Crystal record: LuCuSbI (P3m1)

LuCuSbI was modelled from LuCuPI (P3m1; itself made from ScCuS2 by substitution) by replacing P by Sb.

PBEsol: plane-wave DFT (VASP), gave the structure
PET-OMat-S+D3(BJ): machine-learned potential, relaxed for itself
revPBE: plane-wave DFT (GPAW), at the PBEsol geometry

Computing times, on virtual CPUs of a shared server
Method | k-points | One run
PBEsol (VASP) | 8×8×4 | not given
revPBE (GPAW) | 8×8×4 | 2.3 min on 2 CPUs
PET-OMat-S+D3(BJ) | n/a | under 1 s on 1 CPU
One run is the wall time to compute the 4-atom cell from scratch, at fixed geometry with those k-points, plus any analysis of its bands, orbitals and charges, which differs between methods.

A machine-learned potential finds that this structure, once disturbed, distorts and gains at least 376 meV per atom. Spin-orbit coupling is left out of the properties listed below, though the crystal holds I. The formation energy's elemental references include the I2 molecule.

Method | Band gap (eV) | Formation energy (eV/atom) | Volume per atom (Å³)
PBEsol | 0.07 | −0.334 | 28.49
PET-OMat-S+D3(BJ) | n/a | −0.328 | 28.65
revPBE | 0.20 | n/a | n/a

The PBEsol gap is so narrow that the bands may be crossed or inverted.

At 0 K, PET-OMat-S+D3(BJ) finds it unstable against strain.

{"space_group": "P3m1 (No. 156)", "abc_angstrom": [4.342, 4.342, 6.979], "angles": [90, 90, 120], "sites": [["Sb", "1a", 0, 0, 0.7718], ["Cu", "1a", 0, 0, 0.4181], ["I", "1b", 0.3333, 0.6667, 0.2791], ["Lu", "1c", 0.6667, 0.3333, 0.9738]]}

Lu has 3 I at 3.29 and 3 Sb at 2.88 Å; Cu has 3 I at 2.69 and 1 Sb at 2.47 Å.